Relaxed structures: Ag4Al3

Films of Ag4Al3 with (010) faces were cut to different thicknesses. Each has the bulk's composition, and bare surfaces. Indices refer to the conventional cell of the ordered crystal (Cm). On the cubic axes of the simpler crystal in which Al and Ag aren't told apart, (010) is of the type {110}. The in-plane lattice was held at the bulk's, and all atoms relaxed.

Ag4Al3 (Cm), relaxed in r2SCAN:
{"group": "Cm", "cell": {"a": 12.153, "b": 2.951, "c": 6.926, "beta": 111.96}, "sites": [["Ag", "2a", 0.0143, 0, 0.0008], ["Ag", "2a", 0.0719, 0.5, 0.6973], ["Ag", "2a", 0.1598, 0, 0.4211], ["Ag", "2a", 0.2946, 0, 0.8578], ["Al", "2a", 0.2263, 0.5, 0.135], ["Al", "2a", 0.3679, 0.5, 0.5679], ["Al", "2a", 0.4406, 0, 0.279]]}

Ag4Al3 (Cm), relaxed in PBEsol:
{"group": "Cm", "cell": {"a": 11.989, "b": 2.961, "c": 6.875, "beta": 111.92}, "sites": [["Ag", "2a", 0.0139, 0, 0.9983], ["Ag", "2a", 0.072, 0.5, 0.696], ["Ag", "2a", 0.1601, 0, 0.4218], ["Ag", "2a", 0.294, 0, 0.8599], ["Al", "2a", 0.2242, 0.5, 0.1347], ["Al", "2a", 0.3679, 0.5, 0.5713], ["Al", "2a", 0.443, 0, 0.2769]]}

Ag4Al3 (Cm), relaxed in r2SCAN+D3(BJ):
{"group": "Cm", "cell": {"a": 12.057, "b": 2.927, "c": 6.879, "beta": 111.77}, "sites": [["Ag", "2a", 0.0141, 0, 0.0011], ["Ag", "2a", 0.072, 0.5, 0.6974], ["Ag", "2a", 0.1598, 0, 0.4208], ["Ag", "2a", 0.2946, 0, 0.8574], ["Al", "2a", 0.2263, 0.5, 0.1347], ["Al", "2a", 0.368, 0.5, 0.5681], ["Al", "2a", 0.4405, 0, 0.2793]]}

The (010) surface of Ag4Al3 (Cm), 4.4 Å film, relaxed in r2SCAN:
21
Lattice="11.5224 0.0337 0 -1.4519 6.7709 0 0 0 15.9632" pbc="T T F"
Ag 2.388 0.642 6.532
Ag 5.075 3.216 6.52
Ag 9.953 4.497 6.498
Ag 2.951 5.171 6.518
Al 7.215 1.362 6.577
Al 0.415 2.585 6.56
Al 7.73 6.333 6.568
Ag -0.025 0.116 7.982
Ag 4.915 0.8 7.98
Ag 9.511 2.036 7.984
Al 2.783 2.876 7.977
Ag 7.453 3.934 7.985
Al 0.662 5.018 7.979
Al 5.338 5.631 7.984
Ag 2.389 0.644 9.429
Al 7.213 1.363 9.388
Al 0.419 2.588 9.403
Ag 5.071 3.213 9.444
Ag 2.948 5.169 9.443
Al 7.73 6.335 9.397
Ag 9.956 4.498 9.466

The (010) surface of Ag4Al3 (Cm), 4.4 Å film, relaxed in PBEsol:
21
Lattice="11.3771 -0.0016 0 -1.4542 6.7204 0 0 0 15.9632" pbc="T T F"
Ag 2.39 0.657 6.528
Al 0.394 2.569 6.545
Ag 4.988 3.14 6.516
Ag 9.801 4.433 6.527
Ag 2.876 5.101 6.501
Al 7.11 1.344 6.568
Al 7.643 6.26 6.564
Ag 0.001 0.142 7.985
Ag 4.868 0.739 7.978
Ag 9.379 1.993 7.986
Al 2.762 2.859 7.973
Ag 7.338 3.883 7.988
Al 0.632 5.036 7.978
Al 5.212 5.502 7.985
Ag 2.395 0.663 9.43
Al 7.106 1.344 9.396
Al 0.403 2.575 9.419
Ag 4.98 3.134 9.445
Ag 9.806 4.434 9.44
Al 7.642 6.261 9.403
Ag 2.871 5.098 9.457

The (010) surface of Ag4Al3 (Cm), 4.4 Å film, relaxed in r2SCAN+D3(BJ):
21
Lattice="11.4523 0.0199 0 -1.451 6.7242 0 0 0 15.9632" pbc="T T F"
Ag 2.377 0.641 6.52
Al 0.421 2.582 6.546
Ag 5.04 3.176 6.505
Ag 9.888 4.461 6.489
Ag 2.916 5.121 6.498
Al 7.165 1.339 6.573
Al 7.675 6.273 6.564
Ag -0.018 0.125 7.982
Ag 4.879 0.778 7.98
Ag 9.455 2.015 7.983
Al 2.774 2.856 7.978
Ag 7.401 3.894 7.985
Al 0.653 4.993 7.979
Al 5.284 5.568 7.983
Ag 2.379 0.643 9.441
Al 7.163 1.339 9.39
Al 0.425 2.585 9.417
Al 7.675 6.274 9.401
Ag 5.036 3.174 9.458
Ag 9.891 4.462 9.475
Ag 2.913 5.119 9.463

The (010) surface of Ag4Al3 (Cm), 5.9 Å film, relaxed in r2SCAN:
28
Lattice="11.5224 0.0337 0 -1.4519 6.7709 0 0 0 17.4437" pbc="T T F"
Ag 9.96 4.408 6.414
Ag 4.997 3.258 6.566
Ag 3.018 5.3 6.635
Al 7.803 6.255 6.608
Ag 2.479 0.683 6.663
Al 7.119 1.438 6.743
Al 0.349 2.478 6.734
Ag 0.031 0.019 7.823
Ag 9.482 1.921 7.775
Ag 7.453 3.913 7.762
Al 0.679 4.978 7.832
Al 5.368 5.684 7.853
Al 2.735 2.963 7.974
Ag 4.906 0.922 8.065
Ag 9.943 4.321 9.378
Al 7.769 6.366 9.468
Al 7.166 1.61 9.611
Al 0.333 2.28 9.592
Ag 5.068 3.422 9.622
Ag 2.417 0.51 9.684
Ag 2.995 5.29 9.666
Al 0.633 4.805 10.699
Al 5.385 5.881 10.711
Ag 9.505 1.931 10.81
Al 2.769 2.853 10.835
Ag 7.516 4.086 10.78
Ag 10.031 6.657 10.876
Ag 4.926 1.006 11.029

The (010) surface of Ag4Al3 (Cm), 5.9 Å film, relaxed in PBEsol:
28
Lattice="11.3771 -0.0016 0 -1.4542 6.7204 0 0 0 17.4437" pbc="T T F"
Ag 4.924 3.192 6.53
Ag 9.831 4.341 6.46
Ag 2.94 5.241 6.578
Al 7.711 6.187 6.586
Ag 2.444 0.684 6.663
Al 7.013 1.424 6.698
Al 0.335 2.451 6.74
Ag 9.344 1.873 7.797
Ag 7.347 3.876 7.776
Al 5.245 5.577 7.801
Ag 0.035 0.018 7.871
Al 0.666 4.979 7.856
Al 2.729 2.944 7.965
Ag 4.852 0.875 8.055
Ag 9.814 4.23 9.388
Al 7.688 6.303 9.475
Al 7.08 1.619 9.586
Al 0.282 2.213 9.646
Ag 4.998 3.38 9.574
Ag 2.929 5.236 9.645
Ag 2.383 0.514 9.668
Al 0.598 4.782 10.745
Al 5.296 5.813 10.706
Ag 7.408 4.045 10.782
Ag 9.354 1.876 10.867
Al 2.749 2.827 10.853
Ag 9.882 6.545 10.914
Ag 4.869 0.983 10.983

The (010) surface of Ag4Al3 (Cm), 5.9 Å film, relaxed in r2SCAN+D3(BJ):
28
Lattice="11.4523 0.0199 0 -1.451 6.7242 0 0 0 17.4437" pbc="T T F"
Ag 9.904 4.369 6.414
Ag 4.983 3.244 6.541
Ag 2.442 0.649 6.641
Ag 2.986 5.248 6.628
Al 7.739 6.212 6.601
Al 7.076 1.434 6.71
Al 0.351 2.448 6.703
Ag 9.424 1.905 7.784
Ag 7.408 3.892 7.784
Ag 0.024 0.012 7.85
Al 0.671 4.921 7.871
Al 5.321 5.652 7.872
Ag 4.866 0.915 8.042
Al 2.729 2.918 7.961
Ag 9.869 4.285 9.4
Al 7.728 6.295 9.482
Al 7.122 1.57 9.575
Al 0.322 2.28 9.572
Ag 5.025 3.384 9.596
Ag 2.408 0.52 9.661
Ag 2.972 5.257 9.654
Al 0.625 4.787 10.735
Al 5.351 5.82 10.741
Ag 9.438 1.898 10.817
Al 2.739 2.841 10.843
Ag 7.444 4.023 10.8
Ag 9.983 6.616 10.9
Ag 4.904 0.996 11.029

The (010) surface of Ag4Al3 (Cm), 7.4 Å film, relaxed in r2SCAN:
35
Lattice="11.5224 0.0337 0 -1.4519 6.7709 0 0 0 18.9241" pbc="T T F"
Ag 5.075 3.281 6.526
Ag 9.93 4.442 6.501
Ag 2.418 0.626 6.595
Al 7.192 1.426 6.646
Ag 2.994 5.25 6.598
Al 7.76 6.281 6.633
Al 0.35 2.501 6.667
Ag 7.459 3.916 7.833
Ag 0.006 0.052 7.904
Ag 4.925 0.904 7.923
Ag 9.495 1.958 7.933
Al 2.759 2.913 7.909
Al 0.661 4.941 7.894
Al 5.379 5.728 7.963
Ag 2.442 0.57 9.462
Al 7.184 1.478 9.462
Al 0.36 2.465 9.462
Ag 5.061 3.359 9.462
Ag 9.911 4.42 9.462
Ag 2.961 5.237 9.462
Al 7.748 6.275 9.462
Ag 0.006 0.052 11.02
Ag 4.925 0.904 11.001
Ag 9.495 1.958 10.991
Al 2.759 2.913 11.014
Al 0.661 4.941 11.03
Al 5.379 5.728 10.961
Ag 7.459 3.916 11.091
Ag 2.418 0.626 12.329
Al 7.192 1.426 12.278
Al 0.35 2.501 12.257
Ag 2.994 5.25 12.326
Al 7.76 6.281 12.291
Ag 5.075 3.281 12.398
Ag 9.93 4.442 12.423

The (010) surface of Ag4Al3 (Cm), 7.4 Å film, relaxed in PBEsol:
35
Lattice="11.3771 -0.0016 0 -1.4542 6.7204 0 0 0 18.9241" pbc="T T F"
Ag 4.997 3.224 6.52
Ag 9.789 4.371 6.528
Ag 2.4 0.625 6.589
Al 7.086 1.417 6.625
Al 0.328 2.469 6.646
Ag 2.931 5.194 6.573
Al 7.666 6.21 6.62
Ag 0.016 0.058 7.918
Ag 4.869 0.861 7.933
Ag 9.359 1.916 7.933
Al 2.736 2.891 7.895
Ag 7.349 3.874 7.862
Al 0.639 4.933 7.886
Al 5.266 5.617 7.923
Ag 2.421 0.583 9.462
Al 7.083 1.465 9.462
Al 0.329 2.418 9.462
Ag 4.983 3.296 9.462
Ag 9.78 4.353 9.462
Ag 2.904 5.181 9.462
Al 7.649 6.209 9.462
Ag 0.016 0.058 11.006
Ag 4.869 0.861 10.99
Ag 9.359 1.916 10.991
Al 2.736 2.891 11.028
Al 0.639 4.933 11.038
Al 5.266 5.617 11
Ag 7.349 3.873 11.063
Ag 2.4 0.625 12.335
Al 7.086 1.417 12.299
Al 0.328 2.469 12.278
Al 7.666 6.21 12.304
Ag 4.997 3.224 12.404
Ag 9.789 4.37 12.396
Ag 2.931 5.194 12.35

The (010) surface of Ag4Al3 (Cm), 7.4 Å film, relaxed in r2SCAN+D3(BJ):
35
Lattice="11.4523 0.0199 0 -1.451 6.7242 0 0 0 18.9241" pbc="T T F"
Ag 5.044 3.252 6.52
Ag 9.862 4.4 6.498
Ag 2.403 0.62 6.589
Al 7.145 1.406 6.639
Ag 2.967 5.21 6.591
Al 7.706 6.224 6.629
Al 0.345 2.483 6.665
Ag 0.009 0.052 7.917
Ag 4.892 0.891 7.929
Ag 9.434 1.932 7.94
Al 2.74 2.893 7.915
Ag 7.408 3.879 7.856
Al 0.652 4.906 7.905
Al 5.337 5.676 7.967
Ag 2.429 0.569 9.462
Al 7.136 1.455 9.462
Al 0.356 2.447 9.462
Ag 5.024 3.325 9.462
Ag 9.847 4.376 9.462
Ag 2.938 5.198 9.462
Al 7.695 6.221 9.462
Ag 0.009 0.052 11.006
Ag 4.892 0.891 10.995
Ag 9.434 1.932 10.983
Al 2.74 2.893 11.008
Al 0.652 4.906 11.019
Al 5.337 5.676 10.957
Ag 7.408 3.879 11.068
Ag 2.403 0.62 12.335
Al 7.145 1.406 12.285
Al 0.345 2.483 12.259
Ag 2.967 5.21 12.332
Al 7.706 6.224 12.295
Ag 5.044 3.252 12.404
Ag 9.862 4.4 12.426
